Relaxed structures: MnFeCoGa

In MnFeCoGa, every Ga atom was replaced by Zn, Ge, In or Sn. Each began in the structure of MnFeCoGa, and the atoms and the lattice relaxed within its symmetry.

MnFeCoGa (F-43m), spin-polarized, relaxed in PBEsol (GPAW):
{"group": "F-43m", "cell": {"a": 5.647}, "sites": [["Co", "4d", 0.25, 0.25, 0.75], ["Fe", "4c", 0.25, 0.25, 0.25], ["Ga", "4a", 0, 0, 0], ["Mn", "4b", 0, 0, 0.5]]}

MnFeCoGe (F-43m), spin-polarized, relaxed in PBEsol (GPAW):
{"group": "F-43m", "cell": {"a": 5.645}, "sites": [["Co", "4d", 0.25, 0.25, 0.75], ["Fe", "4c", 0.25, 0.25, 0.25], ["Ge", "4a", 0, 0, 0], ["Mn", "4b", 0, 0, 0.5]]}

MnFeCoSn (F-43m), held on the lattice of MnFeCoGa, spin-polarized, relaxed in PBEsol (GPAW):
{"group": "F-43m", "cell": {"a": 5.647}, "sites": [["Co", "4d", 0.25, 0.25, 0.75], ["Fe", "4c", 0.25, 0.25, 0.25], ["Mn", "4b", 0, 0, 0.5], ["Sn", "4a", 0, 0, 0]]}
